Crystal record: SnSc2Se2Te2 (Imm2)

This crystal was derived from SnSb2Se2Te2 (Imm2; itself made from GeSb2Te4 by substitution) by replacing Sb by Sc.

We optimised the atoms and lattice with plane-wave r2SCAN in VASP, keeping the symmetry. We then ran the hybrid HSE06 (VASP) on the result. For comparison we relaxed it with PBEsol (GPAW).

Computing times, on virtual CPUs of a shared Intel Xeon server
Method | k-points | One run
r2SCAN (VASP) | 9×9×9 | not given
r2SCAN (GPAW) | 9×9×9 | 11 min on 8 CPUs
PBEsol (GPAW) | 9×9×9 | 4.7 min on 6 CPUs
HSE06 (VASP) | 5×5×5 | not given
One run is the wall time to compute the 7-atom cell from scratch, at fixed geometry with those k-points, plus any analysis of its bands, orbitals and charges, which differs between methods.

A machine-learned potential finds that this structure, once disturbed, distorts and gains at least 5 meV per atom. Spin-orbit coupling is left out of the properties listed below, though the crystal holds Te.

Property | r2SCAN | HSE06 | PBEsol
Band gap (eV) | 0.37 | 0.63 | 0.10
Formation energy (eV/atom) | −1.165 | n/a | −1.009
Volume per atom (Å³) | 28.37 | n/a | 27.21
Harmonic-mean electron mass (m_e) | 0.521 | n/a | n/a
Harmonic-mean hole mass (m_e) | 0.21 | n/a | n/a

In r2SCAN the gap is indirect; the valence edge is mainly Sc d and Sn s; the conduction edge is mainly Sc d.

At 0 K, the machine-learned potential PET-MAD-S 1.6 finds it unstable, with imaginary vibration at the zone centre (down to 63i cm⁻¹).

Orthorhombic, Imm2 (No. 44), with a = 5.788 Å, b = 5.926 Å, c = 11.582 Å
Se 2b (1/2, 0, 0.0117), 2a (0, 0, 0.2629)
Sn 2a (0, 0, 0.0104)
Sc 2a (0, 0, 0.4887), 2b (1/2, 0, 0.2426)
Te 2a (0, 0, 0.7390), 2b (1/2, 0, 0.4947)

Sc has 3 Se at 2.62 to 2.98 and 3 Te at 2.89 to 2.96 Å; Sn has 3 Se at 2.89 to 2.92 and 3 Te at 2.97 to 3.14 Å.